Relaxed structures from a DFT study of C on O's site in Nb2O5 (C2/c)

They can include metastable forms and reference structures, such as a clean host or a free molecule. Learned potentials proposed many of the starting structures, and made any amorphous part.

A periodic cell (CNb48O119, charge +4), relaxed in r2SCAN:
168
Lattice="-12.7944 0 -0.0595 -3.5454 7.3394 -10.813 -3.5454 -7.3394 -10.813" pbc="T T T"
O -17.432 -0.392 -21.005
O -7.446 0.416 -20.298
O -10.265 -0.358 -19.643
O -12.836 0.34 -19.148
O -15.639 -0.297 -18.779
O -11.752 -2.069 -18.27
O -18.166 0.32 -18.321
Nb -6.394 -1.251 -17.641
Nb -9.949 -1.175 -17.587
O -8.146 -0.459 -17.608
Nb -16.379 1.184 -17.644
Nb -12.823 1.291 -17.554
O -14.617 1.99 -17.589
O -17.357 -2.102 -16.966
O -10.984 0.369 -16.96
O -17.589 2.689 -16.885
O -13.497 -0.286 -16.461
O -7.091 -2.754 -16.449
O -9.941 -2.155 -16.054
O -16.346 0.25 -16.087
O -9.943 2.739 -16.064
O -12.455 -2.815 -15.586
O -6.06 -0.389 -15.621
O -12.446 2.08 -15.57
O -6.552 4.146 -15.405
O -8.804 0.556 -15.011
C -7.159 3.062 -14.983
O -8.867 -4.422 -14.886
Nb -10.657 -3.722 -14.904
Nb -7.076 -3.723 -14.903
O -15.235 -2.023 -14.887
Nb -16.995 -1.331 -14.927
Nb -13.44 -1.279 -14.923
Nb -10.674 1.193 -14.915
O -15.216 2.854 -14.876
Nb -16.94 3.534 -14.919
Nb -13.415 3.69 -14.914
Nb -7.001 0.888 -14.651
O -11.656 -0.366 -14.262
O -11.682 4.533 -14.255
O -5.273 -2.831 -14.225
O -5.264 2.02 -14.178
O -7.788 3.004 -13.885
O -14.217 -4.62 -13.761
O -14.179 0.285 -13.787
O -14.231 5.164 -13.779
O -7.774 -2.122 -13.749
O -17.077 -5.197 -13.376
O -10.651 -2.739 -13.364
O -17.121 -0.289 -13.416
O -10.621 2.164 -13.379
O -17.113 4.583 -13.439
O -13.164 -2.091 -12.878
O -13.131 2.806 -12.865
O -6.804 -4.505 -12.82
O -6.856 0.399 -12.791
O -6.831 5.303 -12.835
Nb -11.405 -6.092 -12.195
O -9.605 -5.334 -12.163
Nb -14.193 -3.636 -12.227
Nb -4.955 -3.631 -12.165
O -15.981 -2.898 -12.22
Nb -11.367 -1.216 -12.195
O -9.583 -0.47 -12.21
Nb -14.151 1.246 -12.247
O -15.949 2.003 -12.211
Nb -11.381 3.676 -12.185
O -9.557 4.419 -12.226
Nb -14.196 6.138 -12.23
Nb -4.97 6.163 -12.185
Nb -7.826 -5.967 -12.076
Nb -7.856 -1.314 -12.115
Nb -4.909 1.28 -12.138
Nb -7.79 3.881 -11.903
O -12.389 0.343 -11.553
O -12.38 5.239 -11.554
O -12.41 -4.54 -11.54
O -5.999 -2.091 -11.519
O -6.008 2.806 -11.545
O -14.925 -5.173 -11.054
O -14.935 -0.284 -11.132
O -8.517 2.145 -11.12
O -14.894 4.572 -11.087
O -8.559 -2.791 -11.028
O -8.53 7.056 -11.036
O -11.384 -7.068 -10.657
O -11.342 2.711 -10.653
O -4.999 5.135 -10.664
O -4.983 -4.622 -10.63
O -11.359 -2.18 -10.648
O -4.96 0.265 -10.629
O -13.89 -2.797 -10.181
O -13.857 2.045 -10.18
O -7.515 -5.265 -10.136
O -7.496 -0.373 -10.15
O -7.52 4.556 -10.117
Nb -14.902 -6.202 -9.552
Nb -14.938 -1.239 -9.59
Nb -14.868 3.59 -9.553
Nb -5.656 -6.169 -9.476
O -10.324 -4.452 -9.468
Nb -12.12 -3.708 -9.498
O -3.902 -2.008 -9.469
Nb -5.693 -1.276 -9.47
O -10.276 0.446 -9.498
Nb -12.069 1.15 -9.493
Nb -8.501 1.197 -9.54
O -3.871 2.848 -9.46
Nb -5.607 3.613 -9.451
O -10.294 5.342 -9.497
Nb -12.078 6.042 -9.515
Nb -8.562 -3.726 -9.416
Nb -8.563 6.211 -9.419
O -6.701 2.09 -8.857
O -13.104 4.507 -8.862
O -13.154 -5.249 -8.833
O -6.721 -2.822 -8.822
O -13.099 -0.401 -8.818
O -9.212 2.731 -8.376
O -2.85 5.128 -8.365
O -2.905 -4.675 -8.285
O -9.252 -2.152 -8.347
O -2.821 0.276 -8.336
O -12.067 2.136 -7.965
O -5.697 -5.195 -7.934
O -12.115 -2.753 -7.94
O -5.689 -0.296 -7.936
O -5.665 4.61 -7.935
O -14.64 -2.076 -7.566
O -8.208 0.372 -7.474
O -14.591 2.779 -7.478
O -8.229 -4.529 -7.44
Nb -2.738 -3.575 -6.878
Nb -6.393 -3.631 -6.795
Nb -12.778 -1.164 -6.826
Nb -9.182 -1.16 -6.807
Nb -2.817 1.238 -6.783
Nb -6.397 1.278 -6.797
O -4.601 1.961 -6.771
Nb -12.794 3.684 -6.805
Nb -9.221 3.706 -6.831
O -11.013 4.418 -6.818
O -4.577 -3.024 -6.735
O -11.024 -0.493 -6.732
O -13.805 0.346 -6.166
O -7.439 -2.079 -6.148
O -7.419 2.814 -6.147
O -9.961 -2.742 -5.66
O -9.945 2.163 -5.661
O -3.488 -0.362 -5.611
O -13.082 -2.271 -5.327
O -6.401 0.296 -5.254
O -12.795 2.714 -5.257
O -8.93 -0.362 -4.767
O -2.531 2.058 -4.72
O -5.364 -1.96 -4.076
Nb -7.13 -1.222 -4.094
O -11.733 0.442 -4.105
Nb -13.504 1.179 -4.111
Nb -9.948 1.201 -4.119
Nb -3.679 -1.026 -3.922
O -1.753 -0.403 -3.408
O -8.147 2.081 -3.437
O -4.348 0.42 -2.936
O -7.11 -0.271 -2.54
O -9.637 0.346 -2.059
O -12.436 -0.479 -1.408
O -2.464 0.351 -0.724

A periodic cell (CNb48O119, charge -1, atomic moments summing to 0.7 μB), relaxed in r2SCAN:
168
Lattice="-12.7944 0 -0.0595 -3.5454 7.3394 -10.813 -3.5454 -7.3394 -10.813" pbc="T T T"
O -17.434 -0.363 -20.995
O -7.452 0.441 -20.297
O -10.269 -0.366 -19.639
O -12.792 0.275 -19.148
O -15.633 -0.274 -18.789
O -11.762 -2.086 -18.266
O -18.153 0.37 -18.312
Nb -9.966 -1.182 -17.59
Nb -6.377 -1.158 -17.568
O -8.181 -0.481 -17.615
Nb -16.366 1.278 -17.624
Nb -12.795 1.258 -17.612
O -14.573 1.994 -17.622
O -17.361 -2.086 -16.979
O -17.404 2.805 -16.997
O -10.992 0.362 -16.944
O -13.506 -0.284 -16.453
C -7.07 2.172 -16.463
O -7.099 -2.726 -16.422
O -9.949 -2.172 -16.059
O -16.338 0.283 -16.094
O -9.939 2.721 -16.057
O -12.467 -2.812 -15.568
O -12.493 2.088 -15.577
O -6.037 -0.41 -15.543
O -8.875 -4.435 -14.89
Nb -10.661 -3.714 -14.895
Nb -7.088 -3.701 -14.886
O -15.272 -1.999 -14.924
Nb -17.062 -1.259 -14.918
Nb -13.494 -1.269 -14.915
O -8.938 0.424 -14.897
Nb -7.116 1.123 -14.855
Nb -10.679 1.177 -14.899
O -15.307 2.91 -14.936
Nb -17.119 3.602 -14.941
Nb -13.521 3.623 -14.92
O -11.697 4.529 -14.252
O -5.279 -2.815 -14.208
O -11.703 -0.367 -14.241
O -5.269 2.062 -14.171
O -14.202 -4.61 -13.771
O -14.217 0.277 -13.754
O -14.216 5.17 -13.751
O -7.796 -2.161 -13.722
O -7.826 2.698 -13.703
O -17.048 -5.174 -13.389
O -10.653 -2.725 -13.364
O -17.045 -0.286 -13.377
O -10.667 2.172 -13.363
O -17.076 4.609 -13.414
O -13.177 -2.087 -12.872
O -13.19 2.811 -12.877
O -6.787 5.252 -12.85
O -6.779 -4.534 -12.838
O -6.761 0.33 -12.737
Nb -11.374 -6.078 -12.206
Nb -7.803 -6.075 -12.192
O -9.59 -5.35 -12.199
Nb -14.197 -3.633 -12.229
Nb -4.974 -3.633 -12.167
O -15.983 -2.906 -12.221
Nb -11.372 -1.177 -12.203
Nb -7.802 -1.193 -12.168
O -9.588 -0.456 -12.186
Nb -14.198 1.263 -12.217
O -15.98 1.991 -12.202
Nb -11.376 3.712 -12.211
Nb -7.806 3.701 -12.194
O -9.592 4.438 -12.197
Nb -4.983 6.144 -12.181
Nb -14.203 6.159 -12.219
Nb -4.973 1.261 -12.145
O -12.391 -4.532 -11.562
O -12.388 0.37 -11.554
O -12.403 5.255 -11.557
O -5.994 -2.102 -11.496
O -5.998 2.808 -11.507
O -14.907 -5.198 -11.105
O -14.926 4.62 -11.053
O -8.528 -2.742 -11.028
O -14.902 -0.275 -11.05
O -8.521 2.163 -11.017
O -8.529 7.057 -11.032
O -11.366 -7.062 -10.672
O -11.366 -2.171 -10.674
O -11.365 2.733 -10.673
O -4.97 -4.63 -10.639
O -4.957 0.271 -10.607
O -4.975 5.167 -10.64
O -13.885 -2.815 -10.186
O -13.886 2.096 -10.173
O -7.496 -5.265 -10.145
O -7.492 -0.382 -10.118
O -7.498 4.53 -10.139
Nb -5.691 -6.173 -9.479
Nb -14.923 -6.143 -9.542
O -10.302 -4.45 -9.504
Nb -12.087 -3.711 -9.506
Nb -8.519 -3.723 -9.493
O -3.885 -1.995 -9.451
Nb -14.891 -1.267 -9.513
Nb -5.679 -1.273 -9.461
O -10.297 0.456 -9.501
Nb -12.08 1.193 -9.503
Nb -8.511 1.171 -9.488
O -3.905 2.908 -9.46
Nb -14.913 3.635 -9.518
Nb -5.694 3.625 -9.471
O -10.31 5.348 -9.503
Nb -12.1 6.079 -9.506
Nb -8.526 6.069 -9.5
O -13.105 -5.259 -8.87
O -13.091 -0.345 -8.873
O -13.107 4.531 -8.854
O -6.718 -2.817 -8.827
O -6.711 2.08 -8.818
O -2.835 -4.582 -8.415
O -9.238 -2.176 -8.337
O -2.833 0.293 -8.308
O -9.235 2.721 -8.331
O -2.824 5.172 -8.282
O -12.061 -2.729 -7.976
O -12.072 2.176 -7.967
O -5.695 -5.177 -7.949
O -5.683 -0.283 -7.929
O -5.699 4.61 -7.939
O -14.545 -2.037 -7.502
O -14.597 2.812 -7.476
O -8.22 -4.537 -7.449
O -8.206 0.359 -7.442
Nb -2.913 -3.607 -6.853
Nb -6.431 -3.641 -6.783
O -4.67 -2.845 -6.813
Nb -12.816 -1.195 -6.794
Nb -9.243 -1.182 -6.804
O -11.012 -0.452 -6.82
Nb -6.402 1.262 -6.773
Nb -2.828 1.269 -6.77
O -4.619 1.994 -6.772
Nb -12.798 3.715 -6.803
Nb -9.231 3.708 -6.798
O -11.01 4.442 -6.803
O -7.44 -2.097 -6.125
O -13.823 0.371 -6.15
O -7.427 2.807 -6.127
O -9.961 -2.724 -5.637
O -3.562 -0.266 -5.613
O -9.951 2.162 -5.642
O -12.779 -2.173 -5.268
O -12.789 2.729 -5.268
O -6.402 0.274 -5.242
O -8.923 -0.366 -4.757
O -2.517 -2.761 -4.744
O -2.521 2.092 -4.72
O -5.338 -1.998 -4.086
Nb -7.123 -1.278 -4.084
Nb -3.552 -1.259 -4.081
O -11.729 0.451 -4.109
Nb -13.516 1.181 -4.113
Nb -9.945 1.176 -4.108
O -1.75 -0.351 -3.4
O -8.139 2.08 -3.439
O -4.274 0.284 -2.913
O -7.114 -0.285 -2.552
O -9.635 0.361 -2.064
O -12.448 -0.463 -1.418
O -2.461 0.352 -0.708

A periodic cell (CNb48O119, charge +1, atomic moments summing to 0.8 μB), relaxed in r2SCAN:
168
Lattice="-12.7944 0 -0.0595 -3.5454 7.3394 -10.813 -3.5454 -7.3394 -10.813" pbc="T T T"
O -17.433 -0.371 -21.002
O -7.454 0.421 -20.309
O -10.258 -0.368 -19.633
O -12.766 0.281 -19.123
O -15.627 -0.286 -18.792
O -18.143 0.328 -18.313
O -11.746 -2.074 -18.247
Nb -9.938 -1.184 -17.592
Nb -6.385 -1.198 -17.59
O -8.161 -0.441 -17.597
Nb -16.337 1.225 -17.632
Nb -12.759 1.28 -17.6
O -14.559 1.989 -17.61
O -17.368 -2.1 -16.98
O -10.909 0.418 -16.925
O -17.525 2.689 -16.919
O -7.104 -2.726 -16.425
O -13.43 -0.238 -16.399
O -9.184 2.662 -16.262
C -7.939 2.372 -16.207
O -16.297 0.258 -16.098
O -9.952 -2.156 -16.049
O -12.468 -2.809 -15.555
O -6.027 -0.342 -15.614
O -12.289 2.185 -15.628
O -15.245 2.895 -14.951
O -8.882 -4.442 -14.898
Nb -10.666 -3.712 -14.887
Nb -7.097 -3.721 -14.893
O -15.286 -2 -14.942
Nb -17.088 -1.267 -14.939
Nb -13.519 -1.292 -14.899
Nb -10.647 1.06 -14.883
Nb -17.03 3.646 -14.931
Nb -13.458 3.632 -14.931
O -8.878 0.405 -14.824
Nb -7.036 1.173 -14.807
O -5.296 -2.809 -14.227
O -11.662 -0.389 -14.202
O -5.272 2.099 -14.205
O -11.676 4.558 -14.25
O -14.212 -4.628 -13.752
O -14.197 0.271 -13.756
O -14.191 5.159 -13.775
O -7.811 -2.172 -13.731
O -7.796 2.735 -13.666
O -10.611 2.226 -13.455
O -17.055 -5.172 -13.396
O -17.087 -0.265 -13.413
O -17.031 4.61 -13.394
O -10.656 -2.745 -13.34
O -6.785 -4.532 -12.85
O -13.184 -2.092 -12.874
O -13.16 2.792 -12.902
O -6.812 0.378 -12.805
O -6.759 5.269 -12.843
Nb -11.38 -6.074 -12.197
Nb -7.812 -6.074 -12.204
O -9.593 -5.346 -12.198
Nb -14.214 -3.642 -12.22
Nb -4.985 -3.626 -12.177
O -15.992 -2.902 -12.244
Nb -11.375 -1.215 -12.166
Nb -7.819 -1.189 -12.195
O -9.607 -0.463 -12.172
Nb -14.178 1.265 -12.224
Nb -4.961 1.312 -12.194
O -15.972 2.002 -12.239
Nb -11.346 3.695 -12.233
Nb -7.803 3.743 -12.166
O -9.588 4.47 -12.181
Nb -14.188 6.139 -12.232
Nb -4.971 6.16 -12.172
O -12.4 0.342 -11.55
O -12.388 5.233 -11.555
O -12.407 -4.537 -11.546
O -6.005 -2.074 -11.534
O -5.982 2.823 -11.511
O -14.926 -0.275 -11.073
O -14.915 4.601 -11.073
O -14.93 -5.162 -11.036
O -8.536 -2.728 -11.032
O -8.521 2.185 -11.014
O -8.516 7.063 -11.024
O -11.366 -7.069 -10.67
O -4.971 -4.619 -10.653
O -11.352 2.694 -10.702
O -11.361 -2.182 -10.625
O -4.94 0.314 -10.646
O -4.966 5.177 -10.636
O -7.503 -5.252 -10.159
O -13.894 -2.808 -10.175
O -7.49 -0.356 -10.154
O -13.88 2.08 -10.186
O -7.483 4.539 -10.124
Nb -14.923 -6.189 -9.524
Nb -5.689 -6.183 -9.51
O -10.328 -4.469 -9.511
Nb -12.121 -3.726 -9.498
Nb -8.567 -3.742 -9.52
O -3.904 -1.99 -9.514
Nb -14.915 -1.253 -9.535
Nb -5.648 -1.178 -9.54
O -10.295 0.45 -9.493
Nb -12.076 1.186 -9.513
Nb -8.515 1.189 -9.495
O -3.901 2.896 -9.475
Nb -14.909 3.624 -9.534
Nb -5.679 3.633 -9.466
O -10.296 5.346 -9.485
Nb -12.082 6.055 -9.521
Nb -8.511 6.08 -9.489
O -6.679 -2.797 -8.875
O -13.108 -0.367 -8.859
O -13.103 4.522 -8.864
O -13.135 -5.261 -8.84
O -6.708 2.091 -8.821
O -9.203 -2.186 -8.326
O -2.843 0.285 -8.316
O -9.229 2.728 -8.326
O -2.834 5.153 -8.316
O -2.88 -4.693 -8.236
O -5.684 -5.165 -8.007
O -12.1 -2.746 -7.961
O -5.68 -0.264 -7.964
O -12.069 2.169 -7.98
O -5.667 4.616 -7.926
O -8.177 -4.529 -7.469
O -14.634 -2.072 -7.493
O -14.596 2.798 -7.486
O -8.199 0.352 -7.445
Nb -6.399 -3.478 -7.034
O -4.626 -2.827 -6.882
Nb -2.828 -3.629 -6.76
Nb -12.82 -1.173 -6.838
Nb -9.248 -1.171 -6.801
O -11.025 -0.455 -6.827
Nb -6.405 1.277 -6.782
Nb -2.833 1.265 -6.775
O -4.617 1.992 -6.776
Nb -12.797 3.706 -6.812
Nb -9.229 3.717 -6.795
O -11.012 4.441 -6.798
O -13.821 0.36 -6.166
O -7.415 -2.133 -6.109
O -7.423 2.812 -6.124
O -9.956 -2.712 -5.646
O -3.538 -0.285 -5.611
O -9.945 2.168 -5.636
O -12.822 -2.203 -5.317
O -6.388 0.269 -5.259
O -12.788 2.718 -5.281
O -8.91 -0.365 -4.773
O -2.536 -2.838 -4.724
O -2.521 2.084 -4.73
O -5.319 -2.001 -4.087
Nb -3.537 -1.266 -4.073
Nb -7.097 -1.246 -4.077
O -11.724 0.449 -4.119
Nb -13.509 1.183 -4.115
Nb -9.94 1.175 -4.108
O -1.731 -0.368 -3.413
O -8.14 2.082 -3.434
O -4.266 0.278 -2.924
O -7.088 -0.268 -2.545
O -9.622 0.349 -2.067
O -12.425 -0.468 -1.429
O -2.454 0.366 -0.724

A periodic cell (CNb48O119, charge +3, atomic moments summing to 0.7 μB), relaxed in r2SCAN:
168
Lattice="-12.7944 0 -0.0595 -3.5454 7.3394 -10.813 -3.5454 -7.3394 -10.813" pbc="T T T"
O -17.448 -0.363 -20.992
O -7.469 0.426 -20.277
O -10.264 -0.367 -19.617
O -12.769 0.279 -19.105
O -15.637 -0.276 -18.769
O -18.157 0.33 -18.286
O -11.746 -2.076 -18.236
Nb -9.938 -1.191 -17.576
Nb -6.394 -1.213 -17.595
O -8.165 -0.432 -17.561
Nb -16.345 1.223 -17.615
Nb -12.764 1.261 -17.58
O -14.56 1.974 -17.581
O -17.382 -2.078 -16.945
O -10.896 0.429 -16.911
O -17.525 2.714 -16.925
O -7.107 -2.723 -16.406
O -13.423 -0.252 -16.386
O -16.335 0.267 -16.069
C -8.026 2.438 -16.128
O -9.212 2.65 -16.149
O -9.96 -2.156 -16.031
O -6.089 -0.318 -15.562
O -12.299 2.16 -15.599
O -12.471 -2.816 -15.544
O -8.88 -4.438 -14.877
Nb -10.663 -3.725 -14.88
Nb -7.091 -3.727 -14.88
O -15.296 -2.018 -14.918
Nb -17.071 -1.281 -14.923
Nb -13.523 -1.318 -14.891
O -8.876 0.378 -14.853
Nb -10.73 1.065 -14.864
O -15.269 2.904 -14.945
Nb -17.061 3.63 -14.948
Nb -13.484 3.653 -14.913
Nb -7.1 0.954 -14.552
O -5.306 -2.798 -14.213
O -11.671 -0.394 -14.181
O -5.314 2.063 -14.2
O -11.671 4.538 -14.245
O -14.22 -4.638 -13.754
O -14.185 0.277 -13.766
O -14.191 5.156 -13.768
O -7.811 -2.161 -13.708
O -7.796 2.716 -13.703
O -17.065 -5.18 -13.383
O -17.112 -0.248 -13.405
O -10.609 2.197 -13.444
O -17.064 4.598 -13.415
O -10.665 -2.753 -13.327
O -13.19 -2.095 -12.869
O -13.135 2.787 -12.905
O -6.792 -4.53 -12.829
O -6.771 5.262 -12.843
O -6.85 0.357 -12.742
Nb -11.384 -6.079 -12.188
Nb -7.817 -6.082 -12.19
O -9.595 -5.351 -12.179
Nb -14.222 -3.662 -12.219
Nb -4.985 -3.646 -12.153
O -15.999 -2.91 -12.232
O -9.612 -0.477 -12.168
Nb -14.123 1.25 -12.228
Nb -4.874 1.383 -12.224
O -15.924 2.052 -12.233
Nb -11.352 3.719 -12.218
Nb -7.796 3.735 -12.179
O -9.576 4.455 -12.192
Nb -14.2 6.148 -12.217
Nb -4.982 6.163 -12.169
Nb -11.376 -1.25 -12.143
Nb -7.876 -1.325 -12.089
O -12.418 -4.539 -11.538
O -6 -2.071 -11.518
O -12.403 0.329 -11.541
O -5.97 2.823 -11.535
O -12.386 5.236 -11.54
O -14.95 -0.265 -11.104
O -14.909 4.603 -11.067
O -14.941 -5.15 -11.005
O -8.583 -2.792 -11.012
O -8.506 2.174 -11.03
O -8.522 7.059 -11.011
O -11.377 -7.072 -10.658
O -4.91 0.361 -10.656
O -11.351 2.69 -10.705
O -4.988 -4.617 -10.616
O -11.338 -2.193 -10.594
O -4.969 5.169 -10.641
O -13.891 -2.792 -10.17
O -13.874 2.075 -10.179
O -7.521 -5.262 -10.119
O -7.495 -0.371 -10.143
O -7.484 4.528 -10.139
Nb -14.922 -1.217 -9.557
Nb -5.61 -1.089 -9.59
Nb -14.935 -6.19 -9.499
Nb -5.697 -6.181 -9.471
O -10.377 -4.518 -9.495
Nb -8.645 -3.822 -9.462
Nb -12.179 -3.713 -9.482
O -3.896 -1.98 -9.503
O -10.29 0.452 -9.485
Nb -12.068 1.198 -9.497
Nb -8.513 1.199 -9.497
O -3.9 2.895 -9.476
Nb -14.905 3.616 -9.534
Nb -5.675 3.635 -9.46
O -10.302 5.347 -9.471
Nb -12.084 6.065 -9.503
Nb -8.511 6.065 -9.483
O -6.673 -2.773 -8.918
O -13.159 -5.256 -8.808
O -13.101 -0.368 -8.842
O -6.704 2.085 -8.824
O -13.116 4.532 -8.846
O -9.193 -2.216 -8.315
O -2.836 0.295 -8.326
O -9.226 2.727 -8.327
O -2.857 5.158 -8.319
O -2.891 -4.683 -8.194
O -5.678 -0.278 -7.958
O -12.069 2.175 -7.962
O -5.684 -5.17 -7.935
O -12.113 -2.748 -7.941
O -5.666 4.619 -7.92
O -8.176 -4.523 -7.473
O -14.629 -2.066 -7.52
O -14.6 2.809 -7.476
O -8.189 0.338 -7.446
Nb -6.39 -3.41 -7.172
O -4.624 -2.838 -6.855
Nb -2.776 -3.55 -6.775
Nb -9.217 -1.182 -6.794
Nb -12.778 -1.143 -6.825
O -10.995 -0.454 -6.804
Nb -6.405 1.272 -6.776
Nb -2.834 1.272 -6.776
O -4.615 1.987 -6.777
Nb -12.803 3.714 -6.8
Nb -9.231 3.711 -6.792
O -11.014 4.441 -6.779
O -13.817 0.36 -6.17
O -7.391 -2.156 -6.113
O -7.421 2.808 -6.115
O -9.946 -2.735 -5.648
O -3.534 -0.294 -5.627
O -9.94 2.161 -5.632
O -12.858 -2.203 -5.322
O -6.389 0.262 -5.257
O -12.8 2.722 -5.271
O -8.906 -0.387 -4.779
O -2.59 -2.872 -4.735
O -2.526 2.078 -4.727
O -5.318 -2.006 -4.088
Nb -7.098 -1.256 -4.071
Nb -3.547 -1.249 -4.075
O -11.727 0.444 -4.123
Nb -13.508 1.181 -4.107
Nb -9.937 1.164 -4.107
O -1.738 -0.376 -3.416
O -8.143 2.073 -3.43
O -4.272 0.28 -2.92
O -7.095 -0.276 -2.541
O -9.626 0.344 -2.062
O -12.434 -0.471 -1.433
O -2.459 0.364 -0.696

A periodic cell (CNb48O119, charge +6), relaxed in r2SCAN:
168
Lattice="-12.7944 0 -0.0595 -3.5454 7.3394 -10.813 -3.5454 -7.3394 -10.813" pbc="T T T"
O -17.433 -0.377 -21.002
O -7.469 0.444 -20.256
O -10.254 -0.344 -19.608
O -12.834 0.393 -19.126
O -15.587 -0.315 -18.796
O -18.152 0.311 -18.295
O -11.745 -2.053 -18.239
Nb -6.385 -1.292 -17.661
Nb -16.329 1.114 -17.674
Nb -9.918 -1.199 -17.581
O -8.129 -0.468 -17.568
O -14.583 1.99 -17.55
Nb -12.878 1.167 -17.415
O -17.343 -2.098 -16.963
O -10.92 0.404 -16.926
O -17.428 2.72 -16.939
O -7.071 -2.788 -16.471
O -13.487 -0.341 -16.416
C -8.441 3.034 -16.378
O -16.337 0.224 -16.089
O -9.644 2.783 -16.09
O -9.937 -2.161 -16.034
O -7.387 2.402 -16.042
O -12.447 -2.842 -15.566
O -6.07 -0.439 -15.605
O -12.339 2.135 -15.615
O -8.844 -4.456 -14.882
Nb -10.625 -3.747 -14.901
Nb -7.061 -3.743 -14.909
O -15.24 -2.087 -14.883
Nb -16.995 -1.349 -14.939
O -8.804 0.531 -14.879
Nb -10.689 1.086 -14.898
O -15.261 2.917 -14.934
Nb -17.025 3.692 -14.922
Nb -13.481 3.698 -14.931
Nb -13.465 -1.403 -14.832
Nb -6.964 0.848 -14.665
O -11.658 4.538 -14.279
O -5.267 -2.826 -14.234
O -11.646 -0.399 -14.235
O -5.466 2.165 -14.195
O -14.21 -4.646 -13.774
O -7.757 -2.115 -13.784
O -14.168 0.268 -13.809
O -14.193 5.185 -13.797
O -17.155 -0.212 -13.485
O -17.039 -5.189 -13.38
O -10.654 -2.764 -13.356
O -10.604 2.176 -13.445
O -17.011 4.612 -13.371
O -13.173 -2.107 -12.88
O -13.115 2.796 -12.925
O -6.773 5.184 -12.868
O -6.779 -4.528 -12.846
O -6.87 0.427 -12.811
Nb -14.109 1.236 -12.276
O -15.929 2.029 -12.276
Nb -11.346 3.693 -12.254
O -9.499 4.367 -12.299
Nb -11.375 -6.074 -12.207
Nb -7.796 -6.075 -12.198
O -9.58 -5.363 -12.183
Nb -14.224 -3.693 -12.232
Nb -4.967 -3.659 -12.167
O -15.994 -2.906 -12.238
Nb -11.335 -1.247 -12.171
O -9.578 -0.471 -12.218
Nb -4.882 1.373 -12.236
Nb -14.177 6.156 -12.235
Nb -4.955 6.184 -12.16
Nb -7.843 -1.314 -12.147
Nb -7.743 3.948 -11.764
O -12.425 -4.548 -11.561
O -5.988 -2.069 -11.555
O -12.38 0.324 -11.583
O -12.359 5.239 -11.573
O -5.987 2.836 -11.532
O -8.463 2.143 -11.166
O -8.613 -2.799 -11.124
O -14.939 -0.273 -11.142
O -14.87 4.572 -11.113
O -14.947 -5.173 -11.027
O -8.496 7.032 -11.023
O -11.366 -7.082 -10.679
O -4.896 0.35 -10.686
O -11.329 2.701 -10.727
O -4.994 -4.605 -10.607
O -11.33 -2.191 -10.62
O -5.014 5.143 -10.643
O -13.9 -2.798 -10.19
O -7.475 -0.374 -10.194
O -13.831 2.048 -10.222
O -7.545 -5.249 -10.119
O -7.529 4.576 -10.028
O -10.427 -4.541 -9.566
Nb -8.727 -3.807 -9.585
Nb -14.903 -1.189 -9.58
Nb -5.586 -1.117 -9.605
Nb -8.471 1.204 -9.573
Nb -14.812 3.596 -9.579
Nb -12.05 6.036 -9.565
Nb -14.915 -6.207 -9.52
Nb -5.679 -6.15 -9.465
Nb -12.21 -3.694 -9.502
O -10.24 0.453 -9.54
Nb -12.031 1.171 -9.53
O -3.82 2.838 -9.463
O -10.274 5.338 -9.499
O -3.878 -1.988 -9.447
Nb -5.539 3.598 -9.42
Nb -8.58 6.283 -9.364
O -6.651 -2.797 -8.949
O -13.078 -0.378 -8.871
O -6.67 2.092 -8.879
O -13.085 4.517 -8.88
O -13.162 -5.266 -8.817
O -9.191 2.735 -8.402
O -2.847 5.142 -8.406
O -9.144 -2.24 -8.345
O -2.803 0.295 -8.34
O -2.873 -4.648 -8.214
O -12.099 -2.74 -7.957
O -5.666 -0.303 -7.979
O -12.043 2.156 -8
O -5.703 -5.163 -7.904
O -5.633 4.606 -7.905
O -8.3 -4.543 -7.487
O -14.592 -2.059 -7.527
O -8.172 0.351 -7.512
O -14.565 2.799 -7.493
Nb -6.74 -3.533 -7.242
O -10.966 -0.423 -6.854
Nb -2.564 -3.606 -6.771
Nb -12.739 -1.131 -6.828
Nb -9.201 -1.149 -6.836
Nb -6.384 1.257 -6.799
Nb -2.813 1.278 -6.79
O -4.6 1.983 -6.818
Nb -12.763 3.679 -6.815
Nb -9.197 3.685 -6.846
O -10.981 4.413 -6.811
O -4.684 -3.31 -6.403
O -13.799 0.346 -6.172
O -7.353 -2.107 -6.141
O -7.399 2.801 -6.149
O -9.915 -2.716 -5.681
O -3.538 -0.295 -5.651
O -9.916 2.15 -5.671
O -12.787 -2.186 -5.311
O -6.364 0.271 -5.268
O -12.766 2.707 -5.275
O -8.884 -0.385 -4.826
O -2.484 -2.777 -4.741
O -2.501 2.059 -4.737
O -5.282 -2.01 -4.072
Nb -7.061 -1.256 -4.085
Nb -3.518 -1.22 -4.083
O -11.704 0.433 -4.13
Nb -13.476 1.174 -4.109
Nb -9.908 1.161 -4.144
O -1.719 -0.378 -3.371
O -8.128 2.064 -3.449
O -4.246 0.277 -2.915
O -7.088 -0.279 -2.556
O -9.615 0.34 -2.077
O -12.426 -0.466 -1.378
O -2.451 0.363 -0.68
